Computed properties of HgGeS (Pmn21)

HgGeS was derived from HgGeSe (Pmn21) by replacing Se by S.

VASP relaxed the cell in PBEsol, with PBE PAW potentials (S, Ge_d, Hg), a 500 eV cutoff, Gaussian smearing of 0.1 eV. A copy was also relaxed with the machine-learned potential PET-OMAD-S and r2SCAN (GPAW).

Computing times, on virtual CPUs of a shared Intel Xeon server
Method | k-points | One run
PBEsol (VASP) | 10×5×7 | not given
r2SCAN (GPAW) | 10×5×7 | 2.7 min on 8 CPUs
HSE06 (VASP) | 5×3×4 | not given
PET-OMAD-S | n/a | under 1 s on 1 CPU
One run is the wall time to compute the 6-atom cell from scratch, at fixed geometry with those k-points, plus any analysis of its bands, orbitals and charges, which differs between methods.

Spin-orbit coupling is left out of the properties listed below, though the crystal holds Hg. The formation energy's elemental references include the S8 molecule.

data_HgGeS
_symmetry_space_group_name_H-M 'Pmn21'
_symmetry_Int_Tables_number 31
_cell_length_a 3.523
_cell_length_b 7.299
_cell_length_c 5.364
_cell_angle_alpha 90
_cell_angle_beta 90
_cell_angle_gamma 90
loop_
_atom_site_label
_atom_site_fract_x
_atom_site_fract_y
_atom_site_fract_z
Ge1 0 0.6205 0.5116
S1 0 0.6083 0.05
Hg1 0 0.0345 0.9868

Property | Method and value
Band gap (eV) | PBEsol gives 0.00, r2SCAN gives 0.70
Formation energy (eV/atom) | PBEsol gives −0.151, PET-OMAD-S gives −0.173, r2SCAN gives −0.151
Volume per atom (Å³) | PBEsol gives 22.99, PET-OMAD-S gives 22.49, r2SCAN gives 25.41
Bulk modulus (GPa) | PBEsol gives 22, PET-OMAD-S gives 23
Harmonic-mean electron mass (m_e) | r2SCAN gives 0.214
Harmonic-mean hole mass (m_e) | r2SCAN gives 0.62
Shear modulus (GPa) | PBEsol gives 10, PET-OMAD-S gives 11
Debye temperature from elasticity (K) | PBEsol gives 134, PET-OMAD-S gives 141

It has no band gap in PBEsol.

At 0 K, PBEsol finds no imaginary vibration at the zone centre.